Relaxed structures: Pt3Cu

One point defect at a time was put into Pt3Cu: Pt vacancy (next to 12 Pt); N interstitial. The perfect cell has 36 atoms. Its lattice was held, and the atoms relaxed.

Pt3Cu (C2/m), relaxed in r2SCAN:
{"group": "C2/m", "cell": {"a": 4.742, "b": 2.738, "c": 9.055, "beta": 100.05}, "sites": [["Cu", "2d", 0, 0.5, 0.5], ["Pt", "2a", 0, 0, 0], ["Pt", "4i", 0.2449, 0, 0.7344]]}

Pt3Cu (C2/m), relaxed in PBEsol:
{"group": "C2/m", "cell": {"a": 4.719, "b": 2.725, "c": 8.996, "beta": 100.07}, "sites": [["Cu", "2d", 0, 0.5, 0.5], ["Pt", "2a", 0, 0, 0], ["Pt", "4i", 0.2455, 0, 0.7355]]}

Pt3Cu (C2/m), relaxed in r2SCAN+D3(BJ):
{"group": "C2/m", "cell": {"a": 4.723, "b": 2.727, "c": 8.999, "beta": 100.07}, "sites": [["Cu", "2d", 0, 0.5, 0.5], ["Pt", "2a", 0, 0, 0], ["Pt", "4i", 0.245, 0, 0.7342]]}

A neutral Pt vacancy (next to 12 Pt) in Pt3Cu (C2/m), 36-atom cell, relaxed in r2SCAN:
{"group": "C2/m", "cell": {"a": 14.227, "b": 8.214, "c": 9.055, "beta": 100.05}, "sites": [["Cu", "2d", 0, 0.5, 0.5], ["Cu", "4h", 0, 0.1647, 0.5], ["Cu", "4i", 0.1663, 0, 0.5009], ["Cu", "8j", 0.1669, 0.3327, 0.4985], ["Pt", "4g", 0, 0.324, 0], ["Pt", "4i", 0.0804, 0, 0.7402], ["Pt", "4i", 0.0845, 0.5, 0.261], ["Pt", "4i", 0.1664, 0.5, 0.9971], ["Pt", "4i", 0.2489, 0.5, 0.7348], ["Pt", "8j", 0.0814, 0.3324, 0.7349], ["Pt", "8j", 0.0836, 0.164, 0.2604], ["Pt", "8j", 0.1621, 0.162, 0.0001], ["Pt", "8j", 0.2486, 0.1667, 0.7388]]}

A neutral Pt vacancy (next to 12 Pt) in Pt3Cu (C2/m), 36-atom cell, relaxed in PBEsol:
{"group": "C2/m", "cell": {"a": 14.157, "b": 8.174, "c": 8.996, "beta": 100.07}, "sites": [["Cu", "2d", 0, 0.5, 0.5], ["Cu", "4h", 0, 0.1648, 0.5], ["Cu", "4i", 0.1663, 0, 0.5009], ["Cu", "8j", 0.1668, 0.3327, 0.4986], ["Pt", "4g", 0, 0.3249, 0], ["Pt", "4i", 0.0806, 0, 0.7413], ["Pt", "4i", 0.0843, 0.5, 0.2602], ["Pt", "4i", 0.1664, 0.5, 0.9973], ["Pt", "4i", 0.2492, 0.5, 0.7359], ["Pt", "8j", 0.0816, 0.3323, 0.7362], ["Pt", "8j", 0.0834, 0.1639, 0.2592], ["Pt", "8j", 0.1626, 0.1625, 0.0001], ["Pt", "8j", 0.2488, 0.1668, 0.7396]]}

A neutral Pt vacancy (next to 12 Pt) in Pt3Cu (C2/m), 36-atom cell, relaxed in r2SCAN+D3(BJ):
{"group": "C2/m", "cell": {"a": 14.168, "b": 8.18, "c": 8.999, "beta": 100.07}, "sites": [["Cu", "2d", 0, 0.5, 0.5], ["Cu", "4h", 0, 0.1645, 0.5], ["Cu", "4i", 0.1662, 0, 0.501], ["Cu", "8j", 0.1668, 0.3326, 0.4984], ["Pt", "4g", 0, 0.3239, 0], ["Pt", "4i", 0.0804, 0, 0.7404], ["Pt", "4i", 0.0845, 0.5, 0.2611], ["Pt", "4i", 0.1664, 0.5, 0.9971], ["Pt", "4i", 0.2488, 0.5, 0.7344], ["Pt", "8j", 0.0814, 0.3324, 0.7346], ["Pt", "8j", 0.0836, 0.1639, 0.2603], ["Pt", "8j", 0.1621, 0.162, 0.0001], ["Pt", "8j", 0.2486, 0.1667, 0.7386]]}

A neutral N interstitial in Pt3Cu (C2/m), 36-atom cell, relaxed in r2SCAN:
37
Lattice="8.2141 0 0 -4.107 -7.1136 0 -1.369 -0.7904 -8.9163" pbc="T T T"
Pt -2.732 -7.902 -8.903
Pt -1.368 -5.522 -8.891
Pt 0.001 -3.151 -8.879
Pt 5.477 -3.151 -8.891
Pt 2.734 -3.142 -8.903
Pt -3.984 -5.452 -8.827
Pt 1.244 -5.45 -8.829
Pt -1.369 -0.925 -8.829
Pt -1.362 -7.11 -6.572
Pt 4.105 -2.351 -6.572
Pt -4.104 -7.106 -6.504
Pt 1.358 -7.11 -6.533
Pt -2.721 -4.723 -6.5
Pt -0.01 -4.724 -6.485
Pt 2.737 -4.728 -6.504
Pt -1.367 -2.373 -6.485
Pt 1.37 -2.36 -6.527
Cu -2.651 -6.36 -4.503
Cu 2.666 -6.354 -4.504
Cu 4.11 -3.843 -4.503
Cu 2.751 -1.563 -4.459
Cu -0.013 -6.334 -4.445
Cu -1.364 -3.939 -4.406
Cu 1.362 -3.924 -4.43
Cu 0.012 -1.585 -4.43
Cu 5.452 -1.571 -4.445
Pt 4.108 -5.522 -2.631
Pt -1.366 -5.526 -2.36
Pt 1.365 -5.523 -2.377
Pt 2.736 -3.146 -2.367
Pt 5.475 -3.147 -2.36
Pt 1.373 -0.784 -2.367
Pt 4.103 -0.782 -2.352
Pt 6.843 -0.783 -2.377
Pt 0 -3.151 -2.334
N 4.107 -5.523 -0.691
Pt 1.361 -7.108 -0.017

A neutral N interstitial in Pt3Cu (C2/m), 36-atom cell, relaxed in PBEsol:
37
Lattice="8.1736 0 0 -4.0868 -7.0786 0 -1.3623 -0.7865 -8.8571" pbc="T T T"
Pt -2.718 -7.863 -8.843
Pt -1.361 -5.495 -8.831
Pt -3.967 -5.426 -8.765
Pt 1.239 -5.424 -8.771
Pt 0 -3.136 -8.817
Pt 2.721 -3.126 -8.843
Pt 5.45 -3.135 -8.831
Pt -1.362 -0.918 -8.771
Pt -4.084 -7.072 -6.471
Pt -1.354 -7.076 -6.539
Pt 1.35 -7.075 -6.504
Pt -2.708 -4.7 -6.462
Pt 2.723 -4.705 -6.471
Pt 1.363 -2.349 -6.492
Pt 4.085 -2.339 -6.539
Pt -0.01 -4.701 -6.449
Pt -1.36 -2.362 -6.449
Cu -2.629 -6.335 -4.475
Cu 2.644 -6.328 -4.478
Cu 4.088 -3.813 -4.475
Cu -0.011 -6.301 -4.414
Cu -1.358 -3.92 -4.373
Cu 1.358 -3.905 -4.398
Cu 0.013 -1.575 -4.398
Cu 2.736 -1.556 -4.428
Cu 5.427 -1.563 -4.414
Pt 4.087 -5.495 -2.626
Pt -1.36 -5.498 -2.33
Pt 1.359 -5.495 -2.348
Pt 0 -3.136 -2.307
Pt 2.723 -3.132 -2.337
Pt 5.448 -3.132 -2.33
Pt 1.365 -0.78 -2.337
Pt 4.083 -0.779 -2.329
Pt 6.81 -0.779 -2.348
N 4.087 -5.495 -0.703
Pt 1.355 -7.073 -0.018

A neutral N interstitial in Pt3Cu (C2/m), 36-atom cell, relaxed in r2SCAN+D3(BJ):
37
Lattice="8.1796 0 0 -4.0898 -7.0838 0 -1.3633 -0.7871 -8.8607" pbc="T T T"
Pt -2.721 -7.868 -8.847
Pt -1.362 -5.499 -8.835
Pt -3.967 -5.429 -8.769
Pt 1.238 -5.427 -8.774
Pt 0 -3.138 -8.821
Pt 2.723 -3.129 -8.847
Pt 5.454 -3.138 -8.835
Pt -1.363 -0.922 -8.774
Pt -4.087 -7.076 -6.463
Pt -1.355 -7.081 -6.532
Pt 1.352 -7.08 -6.495
Pt -2.71 -4.703 -6.455
Pt 2.725 -4.709 -6.463
Pt 1.364 -2.35 -6.485
Pt 4.088 -2.34 -6.532
Pt -0.01 -4.704 -6.442
Pt -1.361 -2.363 -6.442
Cu -2.634 -6.337 -4.475
Cu 2.649 -6.331 -4.478
Cu 4.092 -3.82 -4.475
Cu -0.012 -6.308 -4.417
Cu -1.358 -3.922 -4.376
Cu 1.358 -3.907 -4.401
Cu 0.013 -1.578 -4.401
Cu 2.739 -1.557 -4.431
Cu 5.429 -1.564 -4.417
Pt 4.09 -5.499 -2.627
Pt 1.36 -5.499 -2.362
Pt 2.725 -3.134 -2.35
Pt 1.366 -0.78 -2.35
Pt 6.815 -0.78 -2.362
Pt -1.361 -5.503 -2.343
Pt 0 -3.138 -2.319
Pt 5.452 -3.134 -2.343
Pt 4.086 -0.779 -2.339
N 4.09 -5.499 -0.695
Pt 1.356 -7.078 -0.019
